Relaxed structures: Pb2HfTiO6

In Pb2HfTiO6, every Ti atom was replaced by Zr or Nb. Each began in the structure of Pb2HfTiO6, and the atoms and the lattice relaxed within its symmetry.

Pb2HfZrO6 (Pmm2), unstable to distortion according to a learned potential, relaxed in PBE (VASP):
{"group": "Pmm2", "cell": {"a": 4.155, "b": 8.315, "c": 4.265}, "sites": [["Hf", "1b", 0, 0.5, 0.0903], ["O", "1a", 0, 0, 0.5578], ["O", "1b", 0, 0.5, 0.5576], ["O", "1c", 0.5, 0, 0.0207], ["O", "1d", 0.5, 0.5, 0.0279], ["O", "2g", 0, 0.2518, 0.0245], ["Pb", "2h", 0.5, 0.2514, 0.6622], ["Zr", "1a", 0, 0, 0.0923]]}

Pb2HfZrO6 (Pmm2), held on the lattice of Pb2HfTiO6, relaxed in PBE (VASP):
{"group": "Pmm2", "cell": {"a": 4.054, "b": 8.012, "c": 4.287}, "sites": [["Hf", "1b", 0, 0.5, 0.102], ["O", "1a", 0, 0, 0.5647], ["O", "1b", 0, 0.5, 0.563], ["O", "1c", 0.5, 0, 0.0195], ["O", "1d", 0.5, 0.5, 0.0279], ["O", "2g", 0, 0.2514, 0.0169], ["Pb", "2h", 0.5, 0.251, 0.6523], ["Zr", "1a", 0, 0, 0.1045]]}
